Monoclinic K4FeO3 from first principles

The starting structure is that of RbNa7Co2O6 (C2/m), with Co replaced by Fe, Rb replaced by K, and Na replaced by K.

VASP relaxed the atoms and the lattice in PBE+U, with PBE PAW potentials (O, K_sv, Fe_pv), a 520 eV cutoff, Gaussian smearing of 0.05 eV, U = 5.3 eV on Fe d and 5×5×2 k-points along the computed cell's own vectors. r2SCAN was run once at that geometry, with no U, from the same starting spins. The spins are collinear and spin–orbit coupling is left out, so no moment has an orbital part. An atom's moment is the part within a sphere round it, so the atoms' moments needn't add up to the cell's. In a test, such moments on V to Ni lay typically 0.2 to 0.4 μB from measured ordered moments. In a test, a search of spin orders like the one below ended with antiparallel spins for three in four known antiferromagnets, and with parallel ones for seven in eight ferromagnets.

Computing times, on virtual CPUs of a shared Intel Xeon server
Method | k-points | Work | Runs | Total CPU time
PBE+U (VASP) | 5×5×2 | 1 cell of 16 atoms, relaxed | 3 | 65 min
r2SCAN (VASP) | 5×5×2 | 1 cell of 16 atoms, fixed geometry | 1 | 51 min
A total includes any relaxation, mostly from another method's geometry, and further runs for band edges, spin states, other properties or references, whose cells and meshes can differ.

A machine-learned potential finds that the relaxed structure, once disturbed, distorts and gains about 48 meV per atom or more. The PBE+U formation energy is against the pure elements, each relaxed by the same method but with no U on Fe. It includes the fitted corrections of Wang et al. (2021) that the Materials Project uses: −0.687 eV for each O and −2.256 eV for each Fe. In a test on known compounds, such values lay typically 0.05 eV per atom from measured enthalpies, and over 0.18 in one case of ten. It doesn't show whether the crystal is stable against other compounds.

The crystal is monoclinic, C2/m (No. 12), with a = 12.030 Å, b = 5.060 Å, c = 11.841 Å, β = 93.2°. These and the sites are of the conventional cell, and the computed one has 16 atoms.

Element | Site | Position | Spin moment in PBE+U (μB) | Spin moment in r2SCAN (μB)
O | 4i | 0.5706, 0, 0.2319 | 0.07 | 0.14
O | 4i | 0.3219, 0, 0.1187 | 0.09 | 0.16
O | 4i | 0.3351, 0, 0.3941 | 0.07 | 0.14
K | 4i | 0.1368, 0, 0.2300 | 0.00 | 0.00
K | 4i | 0.2721, 0, 0.6016 | 0.00 | 0.00
K | 4i | 0.7660, 0, 0.1000 | 0.00 | 0.00
K | 2b | 0, 1/2, 0 | 0.00 | 0.00
K | 2c | 0, 0, 1/2 | 0.00 | −0.01
Fe | 4i | 0.4147, 0, 0.2581 | 3.69 | 3.54

Property | Method and value
Net spin moment of the 16-atom cell | PBE+U gives 8.00 μB, r2SCAN gives 8.00 μB
Formation energy | PBE+U gives −1.425 eV/atom
Volume | PBE+U gives 22.49 Å³ per atom

In PBE+U the state given has parallel spins, and a gap at the computed k-points. Its spins started with sizes of 5 μB on Fe. The crystal was first relaxed from a start with parallel spins, and one other pattern of signs was then tried at that geometry. The first state is the one given. The other had antiparallel spins that cancel, and lay within 1 meV per atom of Fe of it, above or below. So small a difference leaves the true order open. The relaxation kept the symmetry of the atoms and their starting spins. Any distortions of under 0.02 Å were then averaged out.